Relaxed structures: Ge2Sb2S2Te3

Hydrostatic pressure was applied to Ge2Sb2S2Te3. The atoms and the lattice relaxed at each pressure.

Ge2Sb2S2Te3 (Cm), unstable to distortion according to a learned potential, relaxed in PBE (VASP):
{"group": "Cm", "cell": {"a": 13.362, "b": 5.956, "c": 9.532, "beta": 133.89}, "sites": [["Ge", "2a", 0.0863, 0, 0.345], ["Ge", "2a", 0.4975, 0, 0.0387], ["S", "2a", 0.0242, 0, 0.0475], ["S", "2a", 0.0641, 0.5, 0.3531], ["Sb", "2a", 0.1928, 0.5, 0.7963], ["Sb", "2a", 0.3134, 0, 0.2236], ["Te", "2a", 0.2083, 0, 0.7943], ["Te", "2a", 0.3054, 0.5, 0.1918], ["Te", "2a", 0.408, 0, 0.6097]]}

Ge2Sb2S2Te3 (Cm), at 2 GPa, relaxed in r2SCAN (VASP):
{"group": "Cm", "cell": {"a": 12.905, "b": 5.841, "c": 9.185, "beta": 133.75}, "sites": [["Ge", "2a", 0.0898, 0, 0.348], ["Ge", "2a", 0.4946, 0, 0.0249], ["S", "2a", 0.0192, 0, 0.0367], ["S", "2a", 0.0719, 0.5, 0.3568], ["Sb", "2a", 0.197, 0.5, 0.7992], ["Sb", "2a", 0.315, 0, 0.2222], ["Te", "2a", 0.1987, 0, 0.7886], ["Te", "2a", 0.3079, 0.5, 0.2075], ["Te", "2a", 0.406, 0, 0.616]]}

Ge2Sb2S2Te3 (Cm), at 2 GPa, relaxed in PBE (VASP):
{"group": "Cm", "cell": {"a": 12.942, "b": 5.871, "c": 9.207, "beta": 134.13}, "sites": [["Ge", "2a", 0.0934, 0, 0.3538], ["Ge", "2a", 0.4928, 0, 0.0191], ["S", "2a", 0.0135, 0, 0.0307], ["S", "2a", 0.0743, 0.5, 0.3629], ["Sb", "2a", 0.2049, 0.5, 0.803], ["Sb", "2a", 0.3166, 0, 0.2216], ["Te", "2a", 0.1917, 0, 0.7828], ["Te", "2a", 0.306, 0.5, 0.2086], ["Te", "2a", 0.4068, 0, 0.6175]]}

Ge2Sb2S2Te3 (Cm), at 4 GPa, relaxed in r2SCAN (VASP):
{"group": "Cm", "cell": {"a": 12.694, "b": 5.764, "c": 9.042, "beta": 134.26}, "sites": [["Ge", "2a", 0.1017, 0, 0.3682], ["Ge", "2a", 0.4891, 0, 0.0085], ["S", "2a", 0.0036, 0, 0.0202], ["S", "2a", 0.0788, 0.5, 0.3626], ["Sb", "2a", 0.2237, 0.5, 0.8205], ["Sb", "2a", 0.3248, 0, 0.2257], ["Te", "2a", 0.1789, 0, 0.7733], ["Te", "2a", 0.2996, 0.5, 0.2111], ["Te", "2a", 0.3998, 0, 0.6099]]}

Ge2Sb2S2Te3 (Cm), at 4 GPa, relaxed in PBE (VASP):
{"group": "Cm", "cell": {"a": 12.728, "b": 5.792, "c": 9.053, "beta": 134.45}, "sites": [["Ge", "2a", 0.1011, 0, 0.3679], ["Ge", "2a", 0.4892, 0, 0.0059], ["S", "2a", 0.0058, 0, 0.0202], ["S", "2a", 0.0828, 0.5, 0.372], ["Sb", "2a", 0.222, 0.5, 0.8142], ["Sb", "2a", 0.3232, 0, 0.2212], ["Te", "2a", 0.1739, 0, 0.7709], ["Te", "2a", 0.2998, 0.5, 0.2127], ["Te", "2a", 0.4024, 0, 0.6149]]}

Ge2Sb2S2Te3 (Cm), at 6 GPa, relaxed in r2SCAN (VASP) (doubtful):
{"group": "Cm", "cell": {"a": 12.552, "b": 5.725, "c": 8.918, "beta": 134.63}, "sites": [["Ge", "2a", 0.0986, 0, 0.3644], ["Ge", "2a", 0.4927, 0, 0.0018], ["S", "2a", 0.0088, 0, 0.0242], ["S", "2a", 0.0872, 0.5, 0.3838], ["Sb", "2a", 0.2142, 0.5, 0.801], ["Sb", "2a", 0.3195, 0, 0.2127], ["Te", "2a", 0.175, 0, 0.7742], ["Te", "2a", 0.302, 0.5, 0.2185], ["Te", "2a", 0.402, 0, 0.6195]]}

Ge2Sb2S2Te3 (Cm), at 6 GPa, relaxed in PBE (VASP):
{"group": "Cm", "cell": {"a": 12.551, "b": 5.736, "c": 8.929, "beta": 134.45}, "sites": [["Ge", "2a", 0.1006, 0, 0.3683], ["Ge", "2a", 0.4899, 0, 0.0045], ["S", "2a", 0.0083, 0, 0.0197], ["S", "2a", 0.0881, 0.5, 0.3803], ["Sb", "2a", 0.2207, 0.5, 0.8081], ["Sb", "2a", 0.3209, 0, 0.2161], ["Te", "2a", 0.1678, 0, 0.7673], ["Te", "2a", 0.3005, 0.5, 0.2177], ["Te", "2a", 0.4031, 0, 0.618]]}
